Ta3TiCo2 (Fmm2)

This crystal was modelled from Ta2Co (I4/mcm) by replacing 25% of the Ta by Ti in an ordered pattern.

How was it computed?
r2SCAN: meta-GGA DFT (our DFT code), gave the structure
HSE06: hybrid DFT (our DFT code), relaxed for itself
PBEsol: plane-wave DFT (our DFT code), relaxed for itself
HSE12+SOC: hybrid DFT (our DFT code), relaxed for itself

Computing times, on virtual CPUs of a shared AMD EPYC server
Method | k-points | One run
r2SCAN (our DFT code) | 10×10×10 | 2.1 min on 1 CPU
r2SCAN (VASP) | 10×10×10 | not given
PBEsol (our DFT code) | 10×10×10 | 69 s on 1 CPU
r2SCAN-L (VASP) | 10×10×10 | not given
r2SCAN+rVV10 (our DFT code) | 10×10×10 | 66 s on 1 CPU
HSE06 (our DFT code) | 8×8×8 | 74 s on 6 CPUs
HSE12+SOC (our DFT code) | 8×8×8 | 6.1 min on 16 CPUs
One run is the wall time to compute the 6-atom cell from scratch, at fixed geometry with those k-points, plus any analysis of its bands, orbitals and charges, which differs between methods.

The properties listed below are for a state with no moment on Co. HSE06 tends to make a metal's bands too wide and its moments too large, so a GGA is often nearer to measurement. HSE12+SOC tends to make a metal's bands too wide and its moments too large, so a GGA is often nearer to measurement. HSE12 is a refit of the screened hybrid HSE06, with more exact exchange. The density of states is a broadened average over interpolated bands, and can be 20% or more from the value at the Fermi level itself.

Where are the atoms?
The crystal is orthorhombic (Fmm2). Its primitive cell in POSCAR format:
Ta3TiCo2
1.0
0.0197 -6.021 0
3.0203 -3.0203 2.4955
-3.0006 -3.0006 2.4955
Co Ta Ti
2 3 1
Direct
0.2512 0.7512 0.7488
0.7512 0.2512 0.2488
0.8382 0.6618 0.3382
0.1618 0.3382 0.6618
0.6612 0.1612 0.8388
0.3364 0.8364 0.1636

What does the calculation predict?
Property | r2SCAN | HSE06 | PBEsol | HSE12+SOC
Formation energy (eV/atom) | −0.178 | −0.041 | −0.268 | n/a
Volume per atom (Å³) | 15.08 | 15.00 | 14.82 | 14.98
Bulk modulus (GPa) | n/a | n/a | 219 | n/a
Density of states at E_F (states/eV per atom) | 0.88 | 0.56 | 0.95 | 0.48
Shear modulus (GPa) | n/a | n/a | 62 | n/a
Debye temperature from elasticity (K) | n/a | n/a | 296 | n/a
Highest phonon at Γ (cm⁻¹) | 305 | 303 | 312 | n/a

It has no band gap in r2SCAN, and the states at the Fermi level are mainly Ta d and Co d. It has none in HSE06 or HSE12+SOC either.

What is known of its stability?
At 0 K, r2SCAN finds no imaginary vibration at the zone centre.